Relaxed structures: MoPb2

Films of MoPb2 with (0001) faces were cut to different thicknesses. Each has the bulk's composition, and bare surfaces. The in-plane lattice was held at the bulk's, and all atoms relaxed.

The (0001) surface of MoPb2 (P6222), 7.6 Å film, relaxed in PBEsol:
9
Lattice="5.4451 0 0 -2.7225 4.7156 0 0 0 18.0447" pbc="T T F"
Pb 0.058 1.633 6.3
Pb 2.664 3.083 6.3
Mo 2.723 0 6.816
Pb 4.115 0.768 9.022
Mo 1.361 2.358 9.022
Pb -1.392 3.947 9.022
Mo -1.361 2.358 11.228
Pb 1.385 0.867 11.745
Pb 1.337 3.849 11.745

The (0001) surface of MoPb2 (P6222), 10.1 Å film, relaxed in PBEsol:
12
Lattice="5.4451 0 0 -2.7225 4.7156 0 0 0 20.5671" pbc="T T F"
Pb 0.071 1.624 6.296
Pb 2.652 3.092 6.296
Mo 2.723 0 6.86
Pb 4.121 0.849 9.024
Pb -1.399 3.867 9.024
Mo 1.361 2.358 9.061
Pb 1.324 0.849 11.544
Mo -1.361 2.358 11.506
Pb 1.399 3.867 11.544
Mo 2.723 0 13.707
Pb -0.071 1.624 14.271
Pb 2.793 3.092 14.271

The (0001) surface of MoPb2 (P6222), 12.6 Å film, relaxed in PBEsol:
15
Lattice="5.4451 0 0 -2.7225 4.7156 0 0 0 23.0895" pbc="T T F"
Pb 0.065 1.621 6.283
Pb 2.658 3.094 6.283
Mo 2.723 0 6.905
Pb 4.158 0.863 9.025
Pb -1.435 3.853 9.025
Mo 1.361 2.358 9.06
Pb 1.423 0.822 11.545
Mo -1.361 2.358 11.545
Pb 1.299 3.894 11.545
Mo 2.723 0 14.03
Pb -0.103 1.546 14.064
Pb 2.826 3.169 14.064
Mo 1.361 2.358 16.184
Pb 4.009 0.755 16.806
Pb -1.286 3.961 16.806

The (0001) surface of MoPb2 (P6222), 15.1 Å film, relaxed in PBEsol:
18
Lattice="5.4451 0 0 -2.7225 4.7156 0 0 0 25.6118" pbc="T T F"
Pb 0.065 1.618 6.288
Pb 2.658 3.097 6.288
Mo 2.723 0 6.913
Pb 4.16 0.871 9.026
Pb -1.437 3.845 9.026
Mo 1.361 2.358 9.076
Pb 1.416 0.8 11.54
Pb 1.307 3.916 11.54
Mo -1.361 2.358 11.571
Mo 2.723 0 14.041
Pb -0.015 1.626 14.072
Pb 2.738 3.089 14.072
Mo 1.361 2.358 16.536
Pb 4.048 0.678 16.585
Pb -1.326 4.038 16.585
Mo -1.361 2.358 18.699
Pb 1.369 0.865 19.324
Pb 1.353 3.851 19.324
